Relaxed structures: Sr3SSe2

In Sr3SSe2, every Sr atom was replaced by Ca or Ba. Each began in the structure of Sr3SSe2, and the atoms and the lattice relaxed within its symmetry.

Ca3SSe2 (P-3m1), held on the lattice of Sr3SSe2, relaxed in r2SCAN (VASP):
{"group": "P-3m1", "cell": {"a": 4.384, "c": 10.747}, "sites": [["Ca", "1a", 0, 0, 0], ["Ca", "2d", "1/3", "2/3", 0.3404], ["S", "1b", 0, 0, 0.5], ["Se", "2d", "1/3", "2/3", 0.8298]]}

Ca3SSe2 (P-3m1), held on the lattice of Sr3SSe2, relaxed in PBEsol (Quantum ESPRESSO):
{"group": "P-3m1", "cell": {"a": 4.325, "c": 10.605}, "sites": [["Ca", "1a", 0, 0, 0], ["Ca", "2d", "1/3", "2/3", 0.3408], ["S", "1b", 0, 0, 0.5], ["Se", "2d", "1/3", "2/3", 0.8297]]}
